Relaxed structures: Ti5In6

In Ti5In6, one Ti atom in 15 (site 2 of 3) was replaced by V, Nb or Ta. All runs used one cell of 33 atoms, in which the atoms and the lattice relaxed.

Ti5In6 (C2/m), relaxed in PBEsol:
{"group": "C2/m", "cell": {"a": 8.46, "b": 13.177, "c": 4.515, "beta": 122.25}, "sites": [["In", "4i", 0.2039, 0.5, 0.2039], ["In", "8j", 0.2195, 0.3474, 0.7194], ["Ti", "2a", 0, 0, 0], ["Ti", "4g", 0, 0.2979, 0], ["Ti", "4h", 0, 0.1503, 0.5]]}

Ti5In6 (C2/m), relaxed in r2SCAN:
{"group": "C2/m", "cell": {"a": 8.533, "b": 13.302, "c": 4.551, "beta": 122.22}, "sites": [["In", "4i", 0.2035, 0.5, 0.2036], ["In", "8j", 0.2193, 0.3474, 0.7192], ["Ti", "2a", 0, 0, 0], ["Ti", "4g", 0, 0.2973, 0], ["Ti", "4h", 0, 0.1507, 0.5]]}

Ti5In6 (C2/m), relaxed in HSE06:
{"group": "C2/m", "cell": {"a": 8.558, "b": 13.243, "c": 4.528, "beta": 121.94}, "sites": [["In", "4i", 0.2016, 0.5, 0.2015], ["In", "8j", 0.2177, 0.3479, 0.7175], ["Ti", "2a", 0, 0, 0], ["Ti", "4g", 0, 0.2945, 0], ["Ti", "4h", 0, 0.1492, 0.5]]}

V substituting for Ti (site 2 of 3) in Ti5In6 (C2/m), 1 in 15, spin-polarized, relaxed in PBEsol:
33
Lattice="-2.2511 -3.5877 6.5667 2.2511 3.5877 6.5667 -9.0036 7.175 0" pbc="T T T"
In -4.495 5.163 1.99
In -4.51 1.995 2.054
Ti -6.765 3.633 2.645
Ti -2.251 3.588 2.649
Ti -0.01 0.018 3.91
In -2.278 -1.583 4.532
In -2.282 1.567 4.556
Ti -9.004 3.587 4.587
Ti -4.498 3.603 4.594
Ti -0.003 3.572 4.594
In -6.756 5.614 4.573
In -6.749 8.736 4.573
In -4.509 -1.463 6.563
In -4.495 1.463 6.563
In -0.018 1.459 6.581
Ti -6.745 3.588 6.556
Ti -2.251 3.588 6.565
In -9.014 5.71 6.552
In -4.483 5.717 6.581
In -4.492 8.64 6.552
Ti -9.004 3.587 8.532
In -2.258 -1.576 8.557
In -2.243 1.592 8.621
Ti -4.479 3.581 8.562
Ti -0.023 3.594 8.562
In -6.736 5.585 8.569
In -6.769 8.765 8.569
Ti -8.992 7.13 9.212
Ti -6.743 3.569 10.477
V -2.251 3.588 10.493
In -4.471 2.02 11.123
In -4.475 5.171 11.098
Ti -0.008 0 13.123

V substituting for Ti (site 2 of 3) in Ti5In6 (C2/m), 1 in 15, spin-polarized, relaxed in r2SCAN:
33
Lattice="-2.2887 -3.6192 6.6317 2.2887 3.6192 6.6317 -9.1533 7.2375 0" pbc="T T T"
In -4.583 2.019 2.048
In -4.577 5.205 2.007
Ti -6.874 3.644 2.702
Ti -2.288 3.619 2.706
Ti -0.002 0.017 3.941
In -2.3 -1.569 4.597
In -2.304 1.558 4.615
Ti -9.154 3.618 4.644
Ti -4.575 3.625 4.64
Ti -0.001 3.613 4.64
In -6.869 5.672 4.625
In -6.861 8.803 4.625
In -4.58 -1.481 6.635
In -4.574 1.48 6.635
In -0.007 1.476 6.643
Ti -6.862 3.612 6.6
Ti -2.288 3.619 6.595
In -9.157 5.762 6.627
In -4.57 5.761 6.643
In -4.573 8.713 6.627
In -2.288 -1.586 8.639
Ti -9.154 3.618 8.608
Ti -4.578 3.616 8.629
Ti 0.002 3.621 8.629
In -6.859 5.64 8.647
In -6.871 8.835 8.647
In -2.283 1.599 8.68
Ti -9.144 7.212 9.334
Ti -6.863 3.602 10.573
V -2.288 3.619 10.592
In -4.561 2.061 11.247
In -4.565 5.187 11.229
Ti -0.004 0.007 13.231

V substituting for Ti (site 2 of 3) in Ti5In6 (C2/m), 1 in 15, spin-polarized, relaxed in HSE06:
33
Lattice="-2.2873 -3.6646 6.6175 2.2873 3.6646 6.6175 -9.1581 7.3347 0" pbc="T T T"
In -4.59 2.057 2.041
In -4.59 5.27 2.017
Ti -6.883 3.681 2.732
Ti -2.29 3.666 2.728
Ti -9.15 7.344 3.93
In -2.299 -1.57 4.591
In -2.295 1.574 4.603
Ti -9.157 3.669 4.631
Ti -4.573 3.673 4.626
Ti -0.008 3.66 4.626
In -6.866 5.75 4.621
In -6.872 8.918 4.621
In -4.582 -1.492 6.622
In -4.573 1.496 6.622
In -0.009 1.485 6.629
Ti -6.835 3.654 6.569
Ti -2.29 3.666 6.552
In -9.16 5.831 6.624
In -4.572 5.848 6.629
In -4.579 8.837 6.624
In -2.278 -1.602 8.634
Ti -9.157 3.669 8.575
Ti -4.587 3.66 8.59
Ti 0.006 3.673 8.59
In -6.871 5.715 8.622
In -6.867 8.953 8.622
In -2.278 1.611 8.658
Ti -9.143 7.322 9.35
Ti -6.875 3.659 10.547
V -2.29 3.666 10.553
In -4.572 2.094 11.221
In -4.569 5.239 11.208
Ti -0.033 0.015 13.186

Nb substituting for Ti (site 2 of 3) in Ti5In6 (C2/m), 1 in 15, relaxed in PBEsol:
33
Lattice="-2.2632 -3.5796 6.5832 2.2632 3.5796 6.5832 -9.0536 7.1597 0" pbc="T T T"
Ti -9.052 7.157 0.007
In -4.527 2.064 1.953
In -4.526 5.152 2.005
Ti -6.794 3.59 2.672
Ti -2.263 3.58 2.685
Ti -9.041 7.171 3.92
In -2.24 -1.577 4.58
In -2.246 1.576 4.595
Ti -9.054 3.58 4.61
Ti -4.528 3.56 4.6
Ti 0.001 3.6 4.6
In -6.795 5.586 4.583
In -6.786 8.733 4.583
In -4.518 -1.454 6.575
In -4.536 1.455 6.575
In 0.012 1.465 6.587
Ti -6.792 3.583 6.59
Ti -2.263 3.58 6.608
In -9.048 5.703 6.586
In -4.539 5.694 6.587
In -4.533 8.617 6.586
In -2.263 1.516 8.536
In -2.264 -1.572 8.589
Ti -9.054 3.58 8.565
Ti -4.507 3.571 8.579
Ti -0.02 3.589 8.579
In -6.787 5.585 8.602
In -6.793 8.734 8.602
Ti -9.05 7.15 9.255
Nb -2.263 3.58 10.425
Ti -6.803 3.569 10.503
In -4.544 2.004 11.179
In -4.55 5.157 11.163

Nb substituting for Ti (site 2 of 3) in Ti5In6 (C2/m), 1 in 15, relaxed in r2SCAN:
33
Lattice="-2.2813 -3.6123 6.6447 2.2813 3.6123 6.6447 -9.1251 7.2246 0" pbc="T T T"
Ti -9.12 7.221 0.006
In -4.562 2.084 1.969
In -4.563 5.198 2.023
Ti -6.847 3.616 2.708
Ti -2.281 3.612 2.719
Ti -9.115 7.234 3.947
In -2.26 -1.588 4.628
In -2.265 1.59 4.639
Ti -4.565 3.592 4.64
Ti 0.002 3.633 4.64
In -6.847 5.64 4.624
In -6.84 8.809 4.624
Ti -9.125 3.612 4.654
In -4.555 -1.465 6.637
In -4.57 1.465 6.637
In 0.011 1.475 6.647
In -4.573 5.749 6.647
In -9.12 5.759 6.649
In -4.568 8.69 6.649
Ti -6.849 3.616 6.65
Ti -2.281 3.612 6.67
In -2.282 1.529 8.613
Ti -9.125 3.612 8.646
In -2.281 -1.585 8.668
Ti -4.543 3.606 8.662
Ti -0.02 3.618 8.662
In -6.843 5.639 8.681
In -6.845 8.81 8.681
Ti -9.122 7.221 9.353
Nb -2.281 3.612 10.509
Ti -6.854 3.603 10.592
In -4.578 2.022 11.284
In -4.584 5.2 11.273

Nb substituting for Ti (site 2 of 3) in Ti5In6 (C2/m), 1 in 15, relaxed in HSE06:
33
Lattice="-2.2702 -3.6294 6.6127 2.2702 3.6294 6.6127 -9.081 7.2589 0" pbc="T T T"
In -4.538 2.102 1.956
In -4.542 5.208 2.002
Ti -6.811 3.627 2.737
Ti -2.27 3.629 2.749
Ti 0.005 0.01 3.885
In -2.253 -1.58 4.619
In -2.258 1.585 4.626
Ti -9.081 3.629 4.643
Ti -4.544 3.611 4.626
Ti 0.003 3.648 4.626
In -6.815 5.684 4.608
In -6.807 8.834 4.608
In -4.535 -1.461 6.605
In -4.546 1.461 6.605
In 0.009 1.471 6.613
Ti -11.342 3.624 6.613
Ti -6.82 3.635 6.613
Ti -2.27 3.629 6.642
In -9.075 5.801 6.617
In -4.55 5.788 6.613
In -4.546 8.717 6.617
In -2.269 -1.579 8.615
In -2.273 1.527 8.568
Ti -9.081 3.629 8.594
Ti -4.526 3.627 8.608
Ti -0.014 3.632 8.608
In -6.813 5.682 8.629
In -6.808 8.836 8.629
Ti 0 0.002 9.35
Nb -2.27 3.629 10.426
Ti -6.816 3.62 10.498
In -4.552 2.044 11.238
In -4.558 5.21 11.232

Ta substituting for Ti (site 2 of 3) in Ti5In6 (C2/m), 1 in 15, relaxed in PBEsol:
33
Lattice="-2.2625 -3.5823 6.5814 2.2625 3.5823 6.5814 -9.0516 7.1656 0" pbc="T T T"
Ti -9.051 7.164 0.005
In -4.53 2.068 1.953
In -4.523 5.16 2.007
Ti -6.797 3.605 2.669
Ti -2.263 3.583 2.679
Ti -9.037 7.176 3.921
In -2.24 -1.583 4.573
In -2.245 1.579 4.592
Ti -9.051 3.583 4.609
Ti -4.528 3.56 4.598
Ti 0.002 3.605 4.598
In -6.793 5.593 4.585
In -6.785 8.738 4.585
In -4.516 -1.455 6.573
In -4.535 1.456 6.573
In 0.012 1.466 6.587
Ti -6.789 3.585 6.586
Ti -2.263 3.583 6.602
In -9.047 5.706 6.585
In -4.538 5.699 6.587
In -4.531 8.625 6.585
In -2.258 1.515 8.535
In -2.266 -1.577 8.588
Ti -9.051 3.583 8.562
Ti -4.492 3.573 8.582
Ti -0.034 3.592 8.582
In -6.779 5.586 8.599
In -6.798 8.745 8.599
Ti -9.043 7.143 9.25
Ta -2.263 3.583 10.426
Ti -6.803 3.572 10.502
In -4.544 2.003 11.173
In -4.549 5.166 11.154

Ta substituting for Ti (site 2 of 3) in Ti5In6 (C2/m), 1 in 15, relaxed in r2SCAN:
33
Lattice="-2.2802 -3.6147 6.6413 2.2802 3.6147 6.6413 -9.1214 7.2298 0" pbc="T T T"
Ti -9.118 7.227 0.003
In -4.564 2.087 1.972
In -4.557 5.204 2.022
Ti -6.848 3.636 2.704
Ti -2.28 3.615 2.713
Ti -9.11 7.241 3.946
In -2.26 -1.595 4.617
In -2.266 1.592 4.635
Ti -9.121 3.615 4.65
Ti -4.563 3.593 4.637
Ti 0.002 3.637 4.637
In -6.845 5.647 4.628
In -6.837 8.812 4.628
In -4.554 -1.465 6.632
In -4.568 1.466 6.632
In 0.01 1.475 6.647
Ti -6.844 3.618 6.645
In -9.117 5.762 6.644
In -4.57 5.754 6.647
In -4.565 8.698 6.644
Ti -2.28 3.615 6.665
In -2.277 1.528 8.613
Ti -9.121 3.615 8.642
In -2.284 -1.589 8.663
Ti -4.526 3.606 8.663
Ti -0.035 3.623 8.663
In -6.832 5.639 8.675
In -6.85 8.82 8.675
Ti -9.115 7.208 9.345
Ta -2.28 3.615 10.511
Ti -6.853 3.604 10.587
In -4.575 2.023 11.276
In -4.581 5.21 11.258

Ta substituting for Ti (site 2 of 3) in Ti5In6 (C2/m), 1 in 15, relaxed in HSE06:
33
Lattice="-2.2697 -3.6328 6.6091 2.2697 3.6328 6.6091 -9.0797 7.2663 0" pbc="T T T"
In -4.542 2.109 1.956
In -4.538 5.214 1.999
Ti -2.27 3.633 2.744
Ti -6.814 3.652 2.733
Ti 0.009 0.015 3.883
In -2.25 -1.589 4.606
In -2.257 1.589 4.623
Ti -9.08 3.633 4.639
Ti -4.543 3.614 4.625
Ti 0.003 3.652 4.625
In -6.816 5.692 4.612
In -6.804 8.84 4.612
In -4.533 -1.461 6.599
In -4.546 1.462 6.599
In 0.01 1.47 6.614
Ti -11.342 3.629 6.609
Ti -6.817 3.638 6.609
Ti -2.27 3.633 6.639
In -9.075 5.805 6.612
In -4.55 5.796 6.614
In -4.545 8.728 6.612
In -2.272 -1.581 8.608
In -2.268 1.524 8.565
Ti -9.08 3.633 8.59
Ti -4.515 3.627 8.607
Ti -0.025 3.639 8.607
In -6.804 5.683 8.625
In -6.815 8.849 8.625
Ti -9.075 7.247 9.342
Ta -2.27 3.633 10.428
Ti -6.819 3.618 10.492
In -4.552 2.044 11.232
In -4.559 5.223 11.215
